Relaxed structures: Cr3Fe3Ge2

One point defect at a time was put into Cr3Fe3Ge2: Cr vacancy; Ge vacancy (site 1 of 2); Cr-on-Ge antisite (site 2 of 2). The perfect cell has 24 atoms. Its lattice was held, and the atoms relaxed.

Cr3Fe3Ge2 (P-6m2), spin-polarized, relaxed in PBE:
{"group": "P-6m2", "cell": {"a": 5.113, "c": 4.269}, "sites": [["Cr", "3j", 0.1612, 0.3224, 0], ["Fe", "3k", 0.3216, 0.1608, 0.5], ["Ge", "1d", "1/3", "2/3", 0.5], ["Ge", "1e", "2/3", "1/3", 0]]}

A neutral Cr vacancy in Cr3Fe3Ge2 (P-6m2), 24-atom cell, spin-polarized, relaxed in PBE (doubtful):
23
Lattice="5.113 0 4.2685 -2.5565 4.428 4.2685 -2.5565 -4.428 4.2685" pbc="T T T"
Fe 1.222 0.688 2.088
Fe -0.019 -1.45 2.154
Cr -1.241 -0.633 4.244
Cr -0.014 1.402 4.227
Ge -0.033 -2.919 4.291
Cr 1.305 -0.706 4.263
Cr 3.8 -0.714 4.283
Ge -2.557 1.53 4.269
Ge -2.54 -1.517 6.316
Fe 3.874 0.711 6.33
Fe 0 -1.449 6.403
Fe -1.23 0.711 6.43
Fe 1.23 0.711 6.376
Ge 0 2.917 6.403
Ge 2.54 -1.517 6.489
Fe -3.874 0.711 6.476
Ge 0.033 -2.919 8.515
Cr -3.8 -0.714 8.523
Cr -1.305 -0.706 8.542
Cr 1.241 -0.633 8.562
Cr 0.014 1.402 8.578
Fe 0.019 -1.45 10.652
Fe -1.222 0.688 10.718

A neutral Ge vacancy (site 1 of 2) in Cr3Fe3Ge2 (P-6m2), 24-atom cell, spin-polarized, relaxed in PBE:
{"group": "R32", "cell": {"a": 8.856, "c": 12.806}, "sites": [["Cr", "9d", 0, 0.4923, 0], ["Cr", "18f", 0.0055, 0.492, 0.6666], ["Fe", "9e", 0, 0.1731, 0.5], ["Fe", "18f", 0.001, 0.1706, 0.1621], ["Ge", "6c", 0, 0, 0.3317], ["Ge", "9e", 0, 0.6643, 0.5]]}
